Relaxed structures: GeSc2STe3

Biaxial strain was applied to GeSc2STe3 in the (0001) plane. Positive strain is tensile. Indices refer to the conventional cell of the ordered crystal (R3m). The atoms and the rest of the lattice relaxed, so that the only stress is the imposed one.

GeSc2STe3 (R3m), -1% biaxial strain in the (0001) plane, relaxed in r2SCAN+rVV10:
{"group": "R3m", "cell": {"a": 3.895, "c": 41.202}, "sites": [["Ge", "3a", 0, 0, 0.5727], ["S", "3a", 0, 0, 0.7112], ["Sc", "3a", 0, 0, 0.008], ["Sc", "3a", 0, 0, 0.416], ["Te", "3a", 0, 0, 0.1237], ["Te", "3a", 0, 0, 0.2993], ["Te", "3a", 0, 0, 0.8691]]}

GeSc2STe3 (R3m), -1% biaxial strain in the (0001) plane, relaxed in rVV10:
{"group": "R3m", "cell": {"a": 3.948, "c": 41.649}, "sites": [["Ge", "3a", 0, 0, 0.4286], ["S", "3a", 0, 0, 0.2881], ["Sc", "3a", 0, 0, 0.5836], ["Sc", "3a", 0, 0, 0.9912], ["Te", "3a", 0, 0, 0.1328], ["Te", "3a", 0, 0, 0.6997], ["Te", "3a", 0, 0, 0.876]]}

GeSc2STe3 (R3m), -0.5% biaxial strain in the (0001) plane, relaxed in r2SCAN+rVV10:
{"group": "R3m", "cell": {"a": 3.914, "c": 41.084}, "sites": [["Ge", "3a", 0, 0, 0.4274], ["S", "3a", 0, 0, 0.2888], ["Sc", "3a", 0, 0, 0.5839], ["Sc", "3a", 0, 0, 0.992], ["Te", "3a", 0, 0, 0.1309], ["Te", "3a", 0, 0, 0.7006], ["Te", "3a", 0, 0, 0.8764]]}

GeSc2STe3 (R3m), -0.5% biaxial strain in the (0001) plane, relaxed in rVV10:
{"group": "R3m", "cell": {"a": 3.968, "c": 41.497}, "sites": [["Ge", "3a", 0, 0, 0.4286], ["S", "3a", 0, 0, 0.2881], ["Sc", "3a", 0, 0, 0.5836], ["Sc", "3a", 0, 0, 0.9912], ["Te", "3a", 0, 0, 0.1328], ["Te", "3a", 0, 0, 0.6997], ["Te", "3a", 0, 0, 0.876]]}

GeSc2STe3 (R3m), +0.5% biaxial strain in the (0001) plane, relaxed in r2SCAN+rVV10:
{"group": "R3m", "cell": {"a": 3.954, "c": 40.858}, "sites": [["Ge", "3a", 0, 0, 0.4275], ["S", "3a", 0, 0, 0.2888], ["Sc", "3a", 0, 0, 0.5838], ["Sc", "3a", 0, 0, 0.992], ["Te", "3a", 0, 0, 0.1309], ["Te", "3a", 0, 0, 0.7004], ["Te", "3a", 0, 0, 0.8766]]}

GeSc2STe3 (R3m), +0.5% biaxial strain in the (0001) plane, relaxed in rVV10:
{"group": "R3m", "cell": {"a": 4.008, "c": 41.203}, "sites": [["Ge", "3a", 0, 0, 0.4287], ["S", "3a", 0, 0, 0.2881], ["Sc", "3a", 0, 0, 0.5835], ["Sc", "3a", 0, 0, 0.9912], ["Te", "3a", 0, 0, 0.1327], ["Te", "3a", 0, 0, 0.6996], ["Te", "3a", 0, 0, 0.8762]]}

GeSc2STe3 (R3m), +1% biaxial strain in the (0001) plane, relaxed in r2SCAN+rVV10:
{"group": "R3m", "cell": {"a": 3.973, "c": 40.735}, "sites": [["Ge", "3a", 0, 0, 0.5724], ["S", "3a", 0, 0, 0.7113], ["Sc", "3a", 0, 0, 0.008], ["Sc", "3a", 0, 0, 0.4162], ["Te", "3a", 0, 0, 0.1233], ["Te", "3a", 0, 0, 0.2997], ["Te", "3a", 0, 0, 0.8691]]}

GeSc2STe3 (R3m), +1% biaxial strain in the (0001) plane, relaxed in rVV10:
{"group": "R3m", "cell": {"a": 4.027, "c": 41.067}, "sites": [["Ge", "3a", 0, 0, 0.4287], ["S", "3a", 0, 0, 0.2881], ["Sc", "3a", 0, 0, 0.5835], ["Sc", "3a", 0, 0, 0.9912], ["Te", "3a", 0, 0, 0.1327], ["Te", "3a", 0, 0, 0.6995], ["Te", "3a", 0, 0, 0.8763]]}

GeSc2STe3 (R3m), +1% biaxial strain in the (0001) plane, other dimensions held, relaxed in r2SCAN+rVV10:
{"group": "R3m", "cell": {"a": 3.973, "c": 40.969}, "sites": [["Ge", "3a", 0, 0, 0.5724], ["S", "3a", 0, 0, 0.7112], ["Sc", "3a", 0, 0, 0.0081], ["Sc", "3a", 0, 0, 0.4161], ["Te", "3a", 0, 0, 0.123], ["Te", "3a", 0, 0, 0.3], ["Te", "3a", 0, 0, 0.8693]]}

GeSc2STe3 (R3m), +1% biaxial strain in the (0001) plane, other dimensions held, relaxed in rVV10:
{"group": "R3m", "cell": {"a": 4.027, "c": 41.349}, "sites": [["Ge", "3a", 0, 0, 0.4287], ["S", "3a", 0, 0, 0.2882], ["Sc", "3a", 0, 0, 0.5836], ["Sc", "3a", 0, 0, 0.9912], ["Te", "3a", 0, 0, 0.1325], ["Te", "3a", 0, 0, 0.6992], ["Te", "3a", 0, 0, 0.8766]]}
